Computed properties of CoPd5 (Cmmm)

The starting structure is a calculated one from the Alexandria database (agm002265480). The last r2SCAN run on this cell left a stress of 1.2 GPa, so it isn't at rest in the electronic state that this run found.

Method
We optimised the atoms and lattice with plane-wave r2SCAN in VASP, keeping the symmetry. We then ran optB88-vdW+SOC (VASP) on the result. For comparison we relaxed it with PBEsol (VASP) and the machine-learned potential PET-OMat-S.

Computing times, on virtual CPUs of a shared Intel Xeon server
Method | k-points | One run
r2SCAN (VASP) | 11×11×10 | not given
PBEsol (VASP) | 11×11×10 | not given
optB88-vdW+SOC (VASP) | 11×11×10 | not given
r2SCAN-L (VASP) | 11×11×10 | not given
TPSS (VASP) | 11×11×10 | not given
PET-OMat-S | n/a | under 1 s on 1 CPU
PBEsol+DMFT (w2dynamics) | 10×10×10 | 14 min on 16 CPUs
One run is the wall time to compute the 6-atom cell from scratch, at fixed geometry with those k-points, plus any analysis of its bands, orbitals and charges, which differs between methods. DMFT's k-points and times are for primitive cells, which can have fewer atoms, and one run covers its bands and all the iterations of its loop.

r2SCAN tends to overstate a metal's moments. The density of states is a broadened average over interpolated bands, and can be 20% or more from the value at the Fermi level itself. Bulk CoPd5 was computed with parallel spins. At its relaxed geometry under PBEsol, one antiparallel start ends about 95 meV per magnetic atom higher, and no other order was tried.

Structure
The crystal is orthorhombic (Cmmm). Its primitive cell in POSCAR format:
CoPd5
1.0
1.9253 -5.8146 0
1.9253 5.8146 0
0 0 3.8799
Co Pd
1 5
Direct
0 0 0
0.5 0.5 0.5
0.6617 0.3383 0
0.3383 0.6617 0
0.8361 0.1639 0.5
0.1639 0.8361 0.5

Stability
At 0 K, PET-OMat-S finds no imaginary vibration in a supercell of 48 atoms.

Properties
Formation energy (eV/atom): r2SCAN gives −0.025, PBEsol gives 0.026, PET-OMat-S gives 0.007
Spin moment per atom (μB): r2SCAN gives 0.65, PBEsol gives 0.62, optB88-vdW+SOC gives 0.61
Volume per atom (Å³): r2SCAN gives 14.48, PBEsol gives 13.99, PET-OMat-S gives 14.71
Bulk modulus (GPa): PET-OMat-S gives 155
Density of states at E_F (states/eV per atom): r2SCAN gives 0.95, PBEsol gives 1.42, optB88-vdW+SOC gives 1.46

It has no band gap in r2SCAN, and the states at the Fermi level are mainly Pd d. The force field MEAM disagrees on the bulk modulus, giving 233 GPa. r2SCAN in the program GPAW has no result, as it didn't converge within the allowed steps. Dynamical mean-field theory (PBEsol+DMFT in w2dynamics; U = 7.3 eV and J = 0.88 eV on Co d; U = 5.1 eV and J = 0.7 eV on Pd d) describes the paramagnet at 600 K. Such results depend on U and J. The paramagnet is a metal whose carriers scatter off the localised d electrons of Co, so no mass enhancement is given. It has unscreened d moments of up to 1.9 μB.